Relaxed structures: CeIr2P2

Films of CeIr2P2 with (100) faces were cut to different thicknesses. Each has the bulk's composition, and bare surfaces. Indices refer to the conventional cell of the ordered crystal (P4/nmm). The in-plane lattice was held at the bulk's, and all atoms relaxed.

The (100) surface of CeIr2P2 (P4/nmm), 4.1 Å film, relaxed in PBEsol (GPAW):
10
Lattice="4.1133 0 0 0 9.5326 0 0 0 15.0564" pbc="T T F"
P 2.057 4.725 6.232
P 0 8.228 6.418
Ir 0 5.827 6.613
Ir 2.057 9.192 6.738
Ce 0 2.575 6.761
Ir 0 0.34 8.319
Ce 2.057 6.957 8.295
Ir 2.057 3.706 8.444
P 2.057 1.305 8.638
P 0 4.807 8.824

The (100) surface of CeIr2P2 (P4/nmm), 6.2 Å film, relaxed in PBEsol (GPAW):
15
Lattice="4.1133 0 0 0 9.5326 0 0 0 17.1128" pbc="T T F"
P 2.057 4.712 6.291
P 0 8.33 6.455
Ce 0 2.469 6.551
Ir 0 5.871 6.593
Ir 2.057 9.429 6.722
Ir 0 0.1 8.556
P 2.057 1.305 8.556
Ir 2.057 3.655 8.556
P 0 4.724 8.556
Ce 2.057 7.068 8.556
Ir 2.057 9.429 10.391
Ir 0 5.871 10.52
Ce 0 2.469 10.562
P 0 8.33 10.658
P 2.057 4.712 10.821

The (100) surface of CeIr2P2 (P4/nmm), 8.2 Å film, relaxed in PBEsol (GPAW):
20
Lattice="4.1133 0 0 0 9.5326 0 0 0 19.1692" pbc="T T F"
P 2.057 4.74 6.265
P 0 8.4 6.448
Ir 0 5.899 6.515
Ce 0 2.439 6.632
Ir 2.057 9.455 6.79
Ir 2.057 3.701 8.517
P 0 4.781 8.514
Ce 2.057 7.06 8.459
Ir 0 0.052 8.622
P 2.057 1.349 8.649
P 0 8.184 10.52
Ir 2.057 9.481 10.547
Ce 0 2.473 10.711
P 2.057 4.752 10.655
Ir 0 5.832 10.652
Ir 0 0.077 12.379
Ce 2.057 7.094 12.537
P 2.057 1.133 12.722
Ir 2.057 3.634 12.654
P 0 4.792 12.904
